Crystal record: Li3AlGa2S6 (C2)

This crystal was modelled from LiAlS2 (P-4m2; itself made from FeTe by substitution) by replacing 66.7% of the Al by Ga in an ordered pattern.

PBE+D3(BJ): plane-wave DFT, gave the structure
r2SCAN+D3(BJ)-ATM: meta-GGA DFT, at the PBE+D3(BJ) geometry

The formation energy's elemental references include the S8 molecule.

data_Li3AlGa2S6
_symmetry_space_group_name_H-M 'C2'
_symmetry_Int_Tables_number 5
_cell_length_a 11.234
_cell_length_b 5.511
_cell_length_c 7.378
_cell_angle_alpha 90
_cell_angle_beta 102.28
_cell_angle_gamma 90
loop_
_atom_site_label
_atom_site_fract_x
_atom_site_fract_y
_atom_site_fract_z
Li1 0.167 0.1665 0.3352
Li2 0 0.667 0
Ga1 0.1661 0.6665 0.3324
Al1 0 0.167 0
S1 0.005 0.4132 0.7487
S2 0.3388 0.4161 0.411
S3 0.1694 0.9208 0.078

Property | PBE+D3(BJ) | r2SCAN+D3(BJ)-ATM
Band gap (eV) | 1.66 | 2.09
Formation energy (eV/atom) | −1.019 | n/a
Volume per atom (Å³) | 18.60 | n/a
Mean static permittivity | 8.7 | n/a
Bulk modulus (GPa) | 28 | n/a
Harmonic-mean electron mass (m_e) | 0.234 | 0.255
Harmonic-mean hole mass (m_e) | 0.49 | 0.52
Mean electronic permittivity | 5.50 | 5.05
Shear modulus (GPa) | 21 | n/a

In PBE+D3(BJ) the gap is direct in this ordered cell; the valence edge is mainly S p; the conduction edge is mainly Ga s and S p.

At 0 K, PBE+D3(BJ) finds no imaginary vibration at the zone centre.

Computing times, on virtual CPUs of a shared Intel Xeon (Granite Rapids) server
Method | k-points | One run
PBE+D3(BJ) | 5×5×3 | 1.8 min on 1 CPU
r2SCAN+D3(BJ)-ATM | 5×5×3 | 46 s on 1 CPU
One run is the wall time to compute the 12-atom cell from scratch, at fixed geometry with those k-points, plus any analysis of its bands, orbitals and charges, which differs between methods.